Relaxed structures: HfSnS2Se2

Biaxial strain was applied to HfSnS2Se2 in the (100) plane. Positive strain is tensile. Indices refer to the conventional cell of the ordered crystal (Pm). On the hexagonal axes of the simpler crystal in which Sn and Hf aren't told apart, (100) is of the type {0001}. The atoms and the rest of the lattice relaxed, so that the only stress is the imposed one.

HfSnS2Se2 (Pm), +0.8% biaxial strain in the (100) plane, relaxed in PBE+D3(BJ) (GPAW):
{"group": "Pm", "cell": {"a": 5.934, "b": 3.698, "c": 6.595, "beta": 90.98}, "sites": [["Hf", "1a", 0.9619, 0, 0.0023], ["S", "1a", 0.7544, 0, 0.3361], ["S", "1b", 0.7471, 0.5, 0.8295], ["Se", "1a", 0.2617, 0, 0.6885], ["Se", "1b", 0.2592, 0.5, 0.1525], ["Sn", "1b", 0.0157, 0.5, 0.4911]]}

HfSnS2Se2 (Pm), +1.6% biaxial strain in the (100) plane, relaxed in PBE+D3(BJ) (GPAW):
{"group": "Pm", "cell": {"a": 5.823, "b": 3.727, "c": 6.647, "beta": 91.09}, "sites": [["Hf", "1a", 0.965, 0, 0.0028], ["S", "1a", 0.7514, 0, 0.3344], ["S", "1b", 0.7456, 0.5, 0.831], ["Se", "1a", 0.2632, 0, 0.6861], ["Se", "1b", 0.2608, 0.5, 0.1536], ["Sn", "1b", 0.0139, 0.5, 0.492]]}

HfSnS2Se2 (Pm), +2.4% biaxial strain in the (100) plane, relaxed in PBE+D3(BJ) (GPAW):
{"group": "Pm", "cell": {"a": 5.786, "b": 3.757, "c": 6.7, "beta": 91.23}, "sites": [["Hf", "1a", 0.9639, 0, 0.003], ["S", "1a", 0.752, 0, 0.3345], ["S", "1b", 0.7462, 0.5, 0.8322], ["Se", "1a", 0.2621, 0, 0.6859], ["Se", "1b", 0.2605, 0.5, 0.1536], ["Sn", "1b", 0.0152, 0.5, 0.4909]]}

HfSnS2Se2 (Pm), +2.4% biaxial strain in the (100) plane, other dimensions held, relaxed in PBE+D3(BJ) (GPAW) (doubtful):
{"group": "Pm", "cell": {"a": 5.977, "b": 3.757, "c": 6.7, "beta": 90.91}, "sites": [["Hf", "1a", 0.9597, 0, 0.0032], ["S", "1a", 0.7605, 0, 0.3386], ["S", "1b", 0.7517, 0.5, 0.8342], ["Se", "1a", 0.2548, 0, 0.6857], ["Se", "1b", 0.2538, 0.5, 0.1504], ["Sn", "1b", 0.0195, 0.5, 0.4878]]}
